Relaxed structures: In2GaP2As

One point defect at a time was put into In2GaP2As: Ga vacancy; P-on-As antisite; As-on-In antisite (next to 1 As and 3 P). The perfect cell has 36 atoms. Its lattice was held, and the atoms relaxed.

In2GaP2As (Cm), relaxed in r2SCAN+D3(BJ)-ATM:
{"group": "Cm", "cell": {"a": 13.601, "b": 4.086, "c": 5.813, "beta": 115.15}, "sites": [["As", "2a", 0.3411, 0.5, 0.6064], ["Ga", "2a", 0.0042, 0, 0.0078], ["In", "2a", 0.1599, 0.5, 0.6643], ["In", "2a", 0.3356, 0, 0.3247], ["P", "2a", 0.001, 0.5, 0.225], ["P", "2a", 0.1582, 0, 0.9218]]}

A neutral Ga vacancy in In2GaP2As (Cm), 36-atom cell, relaxed in r2SCAN:
35
Lattice="-4.3445 -6.153 -5.2815 4.3445 -6.153 5.2815 -4.9612 0 10.5597" pbc="T T T"
P -4.462 -6.153 -0.456
Ga -6.778 -6.153 0.038
Ga 0.027 -8.179 0.058
Ga 0.027 -4.127 0.058
P -0.532 -10.21 1.108
P -0.532 -2.096 1.108
P -0.539 -6.153 1.216
In -3.005 -10.243 1.669
In -3.055 -6.153 1.694
In -3.005 -2.063 1.669
As -3.695 -8.199 3.196
As -3.695 -4.107 3.196
In 0.526 -10.25 3.432
In 0.526 -2.056 3.432
In 0.645 -6.153 3.51
P -0.126 -8.201 4.848
P -0.126 -4.105 4.848
P -7.11 -6.153 4.876
Ga -2.449 -8.208 5.315
Ga -2.449 -4.098 5.315
P -3.037 -10.258 6.48
P -3.03 -6.153 6.459
P -3.037 -2.048 6.48
In -5.576 -6.153 6.899
As -6.146 -8.19 8.464
As 0.696 -6.153 8.451
As -6.146 -4.116 8.464
In -1.99 -10.286 8.835
In -1.929 -6.153 8.779
In -1.99 -2.02 8.835
P -2.602 -8.18 10.168
P -2.602 -4.126 10.168
In -1.21 -8.109 12.345
In -1.21 -4.197 12.345
As -1.656 -6.153 14.087

A neutral Ga vacancy in In2GaP2As (Cm), 36-atom cell, relaxed in PBEsol:
35
Lattice="-4.3283 -6.1326 -5.2596 4.3283 -6.1326 5.2596 -4.9404 0 10.514" pbc="T T T"
P -4.438 -6.133 -0.463
Ga -6.751 -6.133 0.038
Ga 0.024 -8.161 0.069
Ga 0.024 -4.104 0.069
P -0.518 -10.241 1.044
P -0.518 -2.024 1.044
P -0.52 -6.133 1.226
In -2.982 -10.202 1.65
In -2.982 -2.063 1.65
In -3.034 -6.133 1.682
As -3.687 -8.172 3.179
As -3.687 -4.093 3.179
In 0.511 -10.222 3.389
In 0.511 -2.044 3.389
In 0.687 -6.133 3.505
P -0.119 -8.18 4.814
P -0.119 -4.085 4.814
P -7.186 -6.133 4.853
Ga -2.44 -8.177 5.293
Ga -2.44 -4.088 5.293
P -3.035 -6.133 6.43
P -3.024 -10.225 6.459
P -3.024 -2.04 6.459
In -5.584 -6.133 6.834
As -6.125 -8.162 8.423
As 0.69 -6.133 8.402
As -6.125 -4.103 8.423
In -1.929 -6.133 8.741
In -1.988 -10.263 8.811
In -1.988 -2.002 8.811
P -2.584 -8.151 10.139
P -2.584 -4.114 10.139
In -1.203 -8.054 12.315
In -1.203 -4.211 12.315
As -1.566 -6.133 14.164

A neutral Ga vacancy in In2GaP2As (Cm), 36-atom cell, relaxed in r2SCAN+D3(BJ)-ATM:
35
Lattice="-4.3286 -6.1291 -5.2625 4.3286 -6.1291 5.2625 -4.9434 0 10.522" pbc="T T T"
P -4.445 -6.129 -0.455
Ga -6.754 -6.129 0.039
Ga 0.026 -8.151 0.061
Ga 0.026 -4.107 0.061
P -0.525 -10.192 1.086
P -0.525 -2.066 1.086
P -0.533 -6.129 1.214
In -2.99 -10.202 1.659
In -3.042 -6.129 1.689
In -2.99 -2.056 1.659
As -3.684 -8.169 3.185
As -3.684 -4.089 3.185
In 0.522 -10.214 3.411
In 0.522 -2.044 3.411
In 0.648 -6.129 3.501
P -0.127 -8.173 4.827
P -0.127 -4.085 4.827
P -7.115 -6.129 4.864
Ga -2.441 -8.176 5.296
Ga -2.441 -4.082 5.296
P -3.021 -6.129 6.435
P -3.025 -10.219 6.46
P -3.025 -2.039 6.46
In -5.561 -6.129 6.866
As -6.123 -8.157 8.433
As 0.693 -6.129 8.418
As -6.123 -4.101 8.433
In -1.922 -6.129 8.747
In -1.984 -10.25 8.809
In -1.984 -2.008 8.809
P -2.591 -8.147 10.136
P -2.591 -4.111 10.136
In -1.205 -8.072 12.307
In -1.205 -4.186 12.307
As -1.638 -6.129 14.066

A neutral P-on-As antisite in In2GaP2As (Cm), 36-atom cell, relaxed in r2SCAN:
36
Lattice="-4.3445 -6.153 -5.2815 4.3445 -6.153 5.2815 -4.9612 0 10.5597" pbc="T T T"
P -4.466 -6.147 -0.396
Ga -6.787 -6.15 0.038
Ga 0.041 -4.102 0.048
P -0.55 -10.255 1.19
P -0.55 -6.152 1.199
P -0.55 -2.052 1.199
In -3.063 -10.255 1.704
In -3.059 -6.112 1.751
In -3.059 -2.092 1.751
As -3.674 -8.199 3.198
P -3.671 -4.102 3.198
In 0.533 -10.255 3.512
In 0.538 -6.158 3.518
In 0.538 -2.046 3.518
P -0.121 -8.21 4.886
P -6.945 -6.152 4.855
P -0.146 -4.102 4.857
Ga -2.443 -8.207 5.32
Ga -9.267 -6.151 5.318
Ga -2.477 -4.102 5.261
P -3.01 -10.255 6.479
P -3.03 -6.146 6.45
P -3.03 -2.058 6.45
In -5.52 -10.255 6.999
In -5.533 -6.154 6.991
In -5.533 -2.05 6.991
As -6.153 -8.203 8.48
As 0.671 -6.158 8.479
As -6.154 -4.102 8.481
In -1.887 -10.255 8.786
In -1.949 -6.146 8.776
In -1.949 -2.058 8.776
P -2.601 -8.205 10.136
P -2.602 -4.102 10.15
Ga -4.923 -8.206 10.6
As -1.809 -6.153 13.762

A neutral P-on-As antisite in In2GaP2As (Cm), 36-atom cell, relaxed in PBEsol:
36
Lattice="-4.3283 -6.1326 -5.2596 4.3283 -6.1326 5.2596 -4.9404 0 10.514" pbc="T T T"
P -4.445 -6.126 -0.395
Ga -6.76 -6.13 0.041
Ga 0.041 -4.088 0.052
P -0.549 -10.221 1.186
P -0.549 -6.132 1.195
P -0.549 -2.045 1.195
In -3.051 -10.221 1.693
In -3.046 -6.09 1.742
In -3.046 -2.087 1.742
As -3.661 -8.171 3.182
P -3.658 -4.088 3.182
In 0.528 -10.221 3.497
In 0.534 -6.138 3.503
In 0.534 -2.039 3.503
P -6.915 -6.131 4.831
P -0.143 -4.088 4.835
P -0.117 -8.183 4.865
Ga -2.468 -4.088 5.239
Ga -2.432 -8.18 5.301
Ga -9.23 -6.131 5.299
P -3.018 -6.125 6.422
P -3.018 -2.052 6.422
P -2.997 -10.221 6.453
In -5.495 -10.221 6.966
In -5.509 -6.134 6.957
In -5.509 -2.043 6.957
As -6.13 -8.176 8.443
As 0.668 -6.138 8.442
As -6.13 -4.088 8.443
In -1.878 -10.221 8.748
In -1.943 -6.126 8.738
In -1.943 -2.051 8.738
P -2.586 -8.178 10.091
P -2.588 -4.088 10.106
Ga -4.901 -8.178 10.558
As -1.801 -6.133 13.702

A neutral P-on-As antisite in In2GaP2As (Cm), 36-atom cell, relaxed in r2SCAN+D3(BJ)-ATM:
36
Lattice="-4.3286 -6.1291 -5.2625 4.3286 -6.1291 5.2625 -4.9434 0 10.522" pbc="T T T"
P -4.45 -6.123 -0.394
Ga -6.763 -6.126 0.039
Ga 0.04 -4.086 0.049
P -0.548 -10.215 1.185
P -0.548 -6.128 1.194
P -0.548 -2.044 1.194
In -3.052 -10.215 1.697
In -3.047 -6.088 1.744
In -3.047 -2.084 1.744
As -3.66 -8.167 3.187
P -3.658 -4.086 3.188
In 0.531 -10.215 3.499
In 0.536 -6.134 3.504
In 0.536 -2.038 3.504
P -6.921 -6.128 4.837
P -0.146 -4.086 4.839
P -0.121 -8.178 4.868
Ga -2.469 -4.086 5.243
Ga -2.435 -8.175 5.302
Ga -9.234 -6.127 5.301
P -3.019 -6.122 6.427
P -3.019 -2.05 6.427
P -2.998 -10.215 6.456
In -5.499 -10.215 6.973
In -5.513 -6.13 6.965
In -5.513 -2.042 6.965
As 0.668 -6.134 8.45
As -6.131 -8.172 8.451
As -6.131 -4.086 8.452
In -1.942 -6.123 8.744
In -1.942 -2.05 8.744
In -1.88 -10.215 8.754
P -2.592 -8.173 10.1
P -2.593 -4.086 10.114
Ga -4.906 -8.174 10.563
As -1.802 -6.13 13.714

A neutral As-on-In antisite (next to 1 As and 3 P) in In2GaP2As (Cm), 36-atom cell, relaxed in r2SCAN:
36
Lattice="-4.3445 -6.153 -5.2815 4.3445 -6.153 5.2815 -4.9612 0 10.5597" pbc="T T T"
Ga -4.312 -6.149 -5.237
P -4.472 -6.108 -0.415
Ga 0.033 -8.208 0.045
Ga -6.795 -6.141 0.032
P -0.579 -10.255 1.17
P -0.541 -6.155 1.19
P -0.541 -2.049 1.19
In -3.07 -10.255 1.707
In -3.044 -6.136 1.716
In -3.044 -2.068 1.716
As -3.678 -8.198 3.19
As -3.683 -4.102 3.21
As 0.536 -10.255 3.514
In 0.539 -6.175 3.509
In 0.539 -2.029 3.509
P -0.128 -8.249 4.866
P -6.956 -6.149 4.871
P -0.132 -4.102 4.851
Ga -2.451 -8.216 5.313
Ga -2.441 -4.102 5.321
P -3.029 -10.255 6.472
P -3.015 -6.158 6.463
P -3.015 -2.046 6.463
In -5.532 -10.255 7.004
In -5.523 -6.149 6.993
In -5.523 -2.055 6.993
As -6.153 -8.197 8.481
As 0.666 -6.159 8.471
As -6.123 -4.102 8.497
In -1.953 -10.255 8.79
In -1.95 -6.159 8.789
In -1.95 -2.045 8.789
P -2.612 -8.208 10.152
P -2.589 -4.102 10.15
Ga -4.898 -4.102 10.612
As -1.809 -6.16 13.763

A neutral As-on-In antisite (next to 1 As and 3 P) in In2GaP2As (Cm), 36-atom cell, relaxed in PBEsol:
36
Lattice="-4.3283 -6.1326 -5.2596 4.3283 -6.1326 5.2596 -4.9404 0 10.514" pbc="T T T"
Ga -4.293 -6.129 -5.208
P -4.452 -6.086 -0.421
Ga -6.768 -6.121 0.033
Ga 0.036 -8.18 0.052
P -0.57 -10.221 1.18
P -0.54 -6.133 1.186
P -0.54 -2.043 1.186
In -3.057 -10.221 1.7
In -3.033 -6.114 1.702
In -3.033 -2.063 1.702
As -3.666 -8.168 3.173
As -3.669 -4.088 3.196
As 0.535 -10.221 3.493
In 0.535 -6.154 3.494
In 0.535 -2.023 3.494
P -0.124 -8.224 4.838
P -6.924 -6.129 4.849
P -0.126 -4.088 4.831
Ga -2.44 -8.188 5.292
Ga -2.429 -4.088 5.303
P -3.017 -10.221 6.444
P -3.003 -6.138 6.435
P -3.003 -2.039 6.435
In -5.509 -10.221 6.971
In -5.499 -6.13 6.962
In -5.499 -2.047 6.962
As -6.128 -8.172 8.447
As 0.662 -6.141 8.432
As -6.112 -4.088 8.458
In -1.947 -10.221 8.752
In -1.944 -6.139 8.75
In -1.944 -2.038 8.75
P -2.596 -8.18 10.109
P -2.578 -4.088 10.104
Ga -4.88 -4.088 10.57
As -1.8 -6.138 13.707

A neutral As-on-In antisite (next to 1 As and 3 P) in In2GaP2As (Cm), 36-atom cell, relaxed in r2SCAN+D3(BJ)-ATM:
36
Lattice="-4.3286 -6.1291 -5.2625 4.3286 -6.1291 5.2625 -4.9434 0 10.522" pbc="T T T"
Ga -4.297 -6.124 -5.216
P -4.456 -6.081 -0.415
Ga 0.032 -8.177 0.047
Ga -6.771 -6.116 0.032
P -0.579 -10.215 1.165
P -0.538 -6.13 1.185
P -0.538 -2.042 1.185
In -3.061 -10.215 1.7
In -3.033 -6.112 1.709
In -3.033 -2.06 1.709
As -3.665 -8.166 3.179
As -3.67 -4.086 3.2
As 0.535 -10.215 3.498
In 0.537 -6.153 3.496
In 0.537 -2.019 3.496
P -0.128 -8.22 4.848
P -0.132 -4.086 4.832
P -6.932 -6.125 4.855
Ga -2.442 -8.185 5.295
Ga -2.433 -4.086 5.304
P -3.019 -10.215 6.448
P -3.003 -6.135 6.439
P -3.003 -2.037 6.439
In -5.512 -10.215 6.98
In -5.502 -6.125 6.967
In -5.502 -2.047 6.967
As 0.664 -6.135 8.441
As -6.131 -8.164 8.452
As -6.1 -4.086 8.468
In -1.947 -10.215 8.758
In -1.943 -6.136 8.757
In -1.943 -2.036 8.757
P -2.603 -8.176 10.117
P -2.58 -4.086 10.114
Ga -4.88 -4.086 10.576
As -1.802 -6.137 13.715
